Relaxed structures: NbRh5

Films of NbRh5 with (100) faces were cut to different thicknesses. Each has the bulk's composition, and bare surfaces. The in-plane lattice was held at the bulk's, and all atoms relaxed.

The (100) surface of NbRh5 (Cmmm), 3.8 Å film, relaxed in r2SCAN:
12
Lattice="11.5055 0 0 0 3.8618 0 0 0 14.9148" pbc="T T F"
Rh 1.935 0 6.601
Rh 9.571 0 6.601
Rh 0 1.931 6.564
Rh 3.844 1.931 6.552
Rh 7.662 1.931 6.552
Nb 5.753 0 6.687
Nb 0 0 8.227
Rh 3.818 0 8.314
Rh 7.687 0 8.314
Rh 1.909 1.931 8.363
Rh 5.753 1.931 8.351
Rh 9.597 1.931 8.363

The (100) surface of NbRh5 (Cmmm), 3.8 Å film, relaxed in PBEsol:
12
Lattice="11.4489 0 0 0 3.8372 0 0 0 14.9148" pbc="T T F"
Rh 1.908 0 6.612
Nb 5.724 0 6.64
Rh 9.541 0 6.612
Rh 0 1.919 6.607
Rh 3.806 1.919 6.551
Rh 7.643 1.919 6.551
Nb 0 0 8.275
Rh 3.817 0 8.303
Rh 7.632 0 8.303
Rh 5.724 1.919 8.308
Rh 1.918 1.919 8.364
Rh 9.531 1.919 8.364

The (100) surface of NbRh5 (Cmmm), 5.7 Å film, relaxed in r2SCAN:
18
Lattice="11.5055 0 0 0 3.8618 0 0 0 16.8296" pbc="T T F"
Rh 3.88 1.931 6.538
Rh 7.625 1.931 6.538
Rh 1.896 0 6.574
Nb 5.753 0 6.559
Rh 9.609 0 6.574
Rh 0 1.931 6.609
Nb 0 0 8.415
Rh 3.92 0 8.415
Rh 7.586 0 8.415
Rh 1.952 1.931 8.415
Rh 5.753 1.931 8.415
Rh 9.554 1.931 8.415
Rh 0 1.931 10.22
Rh 1.896 0 10.255
Nb 5.753 0 10.27
Rh 9.609 0 10.255
Rh 3.88 1.931 10.292
Rh 7.625 1.931 10.292

The (100) surface of NbRh5 (Cmmm), 5.7 Å film, relaxed in PBEsol:
18
Lattice="11.4489 0 0 0 3.8372 0 0 0 16.8296" pbc="T T F"
Rh 1.893 0 6.581
Nb 5.724 0 6.555
Rh 9.556 0 6.581
Rh 0 1.919 6.613
Rh 3.845 1.919 6.56
Rh 7.604 1.919 6.56
Nb 0 0 8.415
Rh 3.898 0 8.415
Rh 7.551 0 8.415
Rh 1.937 1.919 8.415
Rh 5.724 1.919 8.415
Rh 9.512 1.919 8.415
Rh 1.893 0 10.249
Rh 9.556 0 10.249
Rh 0 1.919 10.217
Nb 5.724 0 10.275
Rh 3.845 1.919 10.27
Rh 7.604 1.919 10.27

The (100) surface of NbRh5 (Cmmm), 7.7 Å film, relaxed in r2SCAN:
24
Lattice="11.5055 0 0 0 3.8618 0 0 0 18.7443" pbc="T T F"
Rh 1.95 0 6.541
Rh 9.556 0 6.541
Nb 5.753 0 6.618
Rh 0 1.931 6.555
Rh 3.916 1.931 6.564
Rh 7.589 1.931 6.564
Nb 0 0 8.264
Rh 3.907 0 8.431
Rh 7.598 0 8.431
Rh 1.941 1.931 8.391
Rh 9.565 1.931 8.391
Rh 5.753 1.931 8.474
Rh 1.846 0 10.314
Rh 9.66 0 10.314
Rh 0 1.931 10.27
Rh 3.812 1.931 10.353
Rh 7.693 1.931 10.353
Nb 5.753 0 10.48
Nb 0 0 12.127
Rh 3.803 0 12.203
Rh 7.703 0 12.203
Rh 1.837 1.931 12.181
Rh 5.753 1.931 12.189
Rh 9.669 1.931 12.181

The (100) surface of NbRh5 (Cmmm), 7.7 Å film, relaxed in PBEsol:
24
Lattice="11.4489 0 0 0 3.8372 0 0 0 18.7443" pbc="T T F"
Rh 1.937 0 6.563
Nb 5.724 0 6.605
Rh 9.512 0 6.563
Rh 0 1.919 6.578
Rh 3.868 1.919 6.581
Rh 7.581 1.919 6.581
Nb 0 0 8.295
Rh 3.879 0 8.42
Rh 7.57 0 8.42
Rh 1.926 1.919 8.405
Rh 9.523 1.919 8.405
Rh 5.724 1.919 8.45
Rh 1.846 0 10.324
Rh 9.603 0 10.324
Rh 0 1.919 10.294
Rh 3.798 1.919 10.339
Rh 7.65 1.919 10.339
Nb 5.724 0 10.449
Nb 0 0 12.139
Rh 3.787 0 12.182
Rh 7.662 0 12.182
Rh 1.856 1.919 12.163
Rh 5.724 1.919 12.166
Rh 9.593 1.919 12.163
